Relaxed structures: MoMn2B4

One point defect at a time was put into MoMn2B4: B vacancy (3-fold site); B vacancy (9-fold site); B-on-Mn antisite. The perfect cell has 35 atoms. Its lattice was held, and the atoms relaxed.

A neutral B vacancy (3-fold site) in MoMn2B4 (Immm), 35-atom cell, spin-polarized, relaxed in r2SCAN:
34
Lattice="6.0108 -3.0839 0 3.0054 6.1678 0 -4.5081 -1.5419 6.4448" pbc="T T T"
B 4.508 -1.542 0.899
B 1.51 1.526 0.903
B 7.503 1.531 0.907
B 4.519 1.553 0.907
B 4.501 4.642 0.903
B 3.009 -1.539 1.862
B -0.004 1.539 1.862
B 3.011 1.546 1.875
B 6.011 1.542 1.875
B 3 4.622 1.875
Mn 4.507 -3.087 2.41
Mn 1.503 0 2.423
Mn 4.509 0.003 2.41
Mn 1.506 3.078 2.415
Mn 4.505 3.09 2.415
Mn -0.003 -1.576 4.046
Mn 3.005 -1.538 4.04
Mn 0 1.538 4.04
Mn 3.009 1.576 4.046
Mn 0 4.626 4.036
B 1.48 -3.083 4.591
B -1.508 -0.007 4.576
B 1.503 0 4.582
B 4.513 0.007 4.576
B 1.525 3.083 4.591
B -3.023 -0.003 5.531
B 0.002 -0.03 5.527
B 3.003 0.03 5.527
B 0.018 3.087 5.531
Mo 1.49 -4.615 6.442
Mo -1.49 -1.553 6.442
Mo 1.495 -1.554 6.437
Mo -1.503 1.542 6.44
Mo 1.511 1.554 6.437

A neutral B vacancy (3-fold site) in MoMn2B4 (Immm), 35-atom cell, spin-polarized, relaxed in PBEsol:
34
Lattice="5.9839 -3.0457 0 2.9919 6.0914 0 -4.4879 -1.5228 6.3764" pbc="T T T"
B 4.488 -1.523 0.903
B 1.502 1.508 0.905
B 4.5 1.533 0.907
B 7.468 1.513 0.907
B 4.482 4.583 0.905
B 2.996 -1.519 1.875
B -0.004 1.519 1.875
B 2.999 1.526 1.884
B 5.984 1.523 1.888
B 2.985 4.566 1.884
Mn 4.487 -3.051 2.377
Mn 1.496 0 2.385
Mn 4.489 0.005 2.377
Mn 1.495 3.038 2.385
Mn 4.489 3.054 2.385
Mn -0.002 -1.557 4.003
Mn 2.988 -1.519 4.005
Mn 0.004 1.519 4.005
Mn 2.994 1.557 4.003
Mn 0 4.569 4.004
B 1.458 -3.046 4.521
B -1.5 -0.01 4.493
B 1.496 0 4.495
B 4.492 0.01 4.493
B 1.534 3.046 4.521
B -3.011 -0.003 5.46
B 0.002 -0.031 5.454
B 2.99 0.031 5.454
B 0.019 3.049 5.46
Mo -1.479 -1.533 6.373
Mo 1.488 -1.537 6.37
Mo -1.496 1.523 6.375
Mo 1.504 1.537 6.37
Mo 4.471 1.533 6.373

A neutral B vacancy (9-fold site) in MoMn2B4 (Immm), 35-atom cell, spin-polarized, relaxed in r2SCAN:
34
Lattice="6.0108 -3.0839 0 3.0054 6.1678 0 -4.5081 -1.5419 6.4448" pbc="T T T"
Mo 6.009 -3.073 0
Mo 3.005 0 0.001
Mo 6.013 -0.011 0
Mo 2.998 3.084 0
Mo 6.018 3.084 0
B 4.513 -1.537 0.904
B 1.498 1.537 0.904
B 4.505 1.546 0.92
B 7.514 1.542 0.918
B 4.511 4.622 0.92
B 3.01 -1.54 1.874
B 0 1.542 1.864
B 3.001 1.54 1.874
B 6.012 1.532 1.868
B 3.004 4.635 1.868
Mn 4.497 -3.077 2.415
Mn 1.506 -0.01 2.417
Mn 4.505 0.01 2.417
Mn 1.514 3.077 2.415
Mn 4.508 3.084 2.419
Mn 0 1.542 4.049
Mn -0.029 -1.524 4.05
Mn 3.038 -1.528 4.051
Mn 2.972 1.528 4.051
Mn 0.029 4.608 4.05
B -1.528 -0.002 4.577
B 1.503 -0.04 4.574
B 4.508 0.04 4.574
B 1.528 3.086 4.577
B 0.058 -3.083 5.494
B -3.063 -0.001 5.494
B -0.002 -0.002 5.533
B 3.005 0 5.536
B 0.002 3.086 5.533

A neutral B vacancy (9-fold site) in MoMn2B4 (Immm), 35-atom cell, spin-polarized, relaxed in PBEsol:
34
Lattice="5.9839 -3.0457 0 2.9919 6.0914 0 -4.4879 -1.5228 6.3764" pbc="T T T"
Mo 5.983 -3.041 -0.001
Mo 2.992 0 0
Mo 5.985 -0.005 -0.001
Mo 2.988 3.044 0.002
Mo 5.988 3.048 0.002
B 4.493 -1.517 0.905
B 1.491 1.517 0.905
B 4.485 1.528 0.921
B 7.48 1.523 0.92
B 4.491 4.563 0.921
B 2.996 -1.52 1.889
B 0 1.523 1.881
B 2.988 1.52 1.889
B 5.985 1.514 1.884
B 2.991 4.577 1.884
Mn 4.476 -3.038 2.379
Mn 1.495 -0.013 2.382
Mn 4.489 0.013 2.382
Mn 1.508 3.038 2.379
Mn 4.488 3.046 2.401
Mn -0.024 -1.506 4.01
Mn 3.018 -1.51 4.013
Mn 0 1.523 4.009
Mn 2.966 1.51 4.013
Mn 0.024 4.552 4.01
B -1.522 -0.004 4.491
B 1.497 -0.035 4.487
B 4.487 0.035 4.487
B 1.522 3.05 4.491
B 0.063 -3.044 5.421
B -3.055 -0.002 5.421
B -0.004 -0.002 5.461
B 2.992 0 5.464
B 0.004 3.047 5.461

A neutral B-on-Mn antisite in MoMn2B4 (Immm), 35-atom cell, spin-polarized, relaxed in r2SCAN:
35
Lattice="6.0108 -3.0839 0 3.0054 6.1678 0 -4.5081 -1.5419 6.4448" pbc="T T T"
Mo 6.03 3.077 0.022
Mo 3.058 3.09 0.064
B 4.536 -1.536 0.894
B 1.523 1.547 0.897
B 7.541 1.534 0.911
B 4.562 1.577 0.946
B 4.569 4.598 0.944
B 3.046 -1.541 1.842
B 6.037 1.553 1.84
B 0.021 1.529 1.86
B 3.046 1.566 1.893
B 3.052 4.6 1.891
Mn 4.529 -3.075 2.393
Mn 1.541 -0.01 2.387
Mn 4.56 0.009 2.393
Mn 1.434 3.07 2.382
B 3.464 3.078 2.743
Mn 0.023 -1.523 4.022
Mn 3.068 -1.545 4.025
Mn 0.021 1.542 4.044
Mn 3.011 1.523 4.043
Mn 0.033 4.624 4.02
B 1.469 -3.09 4.43
B -1.488 0.003 4.547
B 1.527 -0.019 4.553
B 4.534 0.005 4.56
B 1.508 3.095 4.568
B 0.022 -3.079 5.521
B -3.014 0 5.47
B 0.025 0.004 5.529
B 3.038 -0.018 5.516
B 0.028 3.093 5.538
Mo -4.483 -1.543 6.429
Mo -1.465 -1.515 6.426
Mo 1.529 -1.548 6.396

A neutral B-on-Mn antisite in MoMn2B4 (Immm), 35-atom cell, spin-polarized, relaxed in PBEsol:
35
Lattice="5.9839 -3.0457 0 2.9919 6.0914 0 -4.4879 -1.5228 6.3764" pbc="T T T"
Mo 6.001 3.034 0.021
Mo 3.051 3.047 0.077
B 4.515 -1.522 0.897
B 1.511 1.517 0.897
B 4.536 1.538 0.946
B 7.499 1.521 0.915
B 4.542 4.559 0.943
B 3.028 -1.517 1.875
B 0.02 1.508 1.879
B 3.024 1.51 1.907
B 6.003 1.535 1.879
B 3.03 4.582 1.896
Mn 1.543 0.004 2.345
Mn 4.541 -0.003 2.346
Mn 4.512 -3.035 2.363
Mn 1.436 3.037 2.35
B 3.449 3.045 2.675
Mn 0.044 -1.514 3.979
Mn 3.043 -1.517 3.999
Mn 0.02 1.513 4.01
Mn 3.019 1.522 4.005
Mn 0.008 4.569 3.988
B 1.479 -3.041 4.373
B -1.478 0 4.469
B 1.522 -0.015 4.458
B 4.516 0 4.464
B 1.496 3.064 4.475
B -2.989 -0.001 5.411
B 0.022 -3.04 5.451
B 0.028 0.007 5.459
B 3.024 -0.017 5.452
B 0.025 3.047 5.463
Mo 1.519 -1.534 6.335
Mo -1.458 -1.506 6.351
Mo -1.471 4.564 6.355
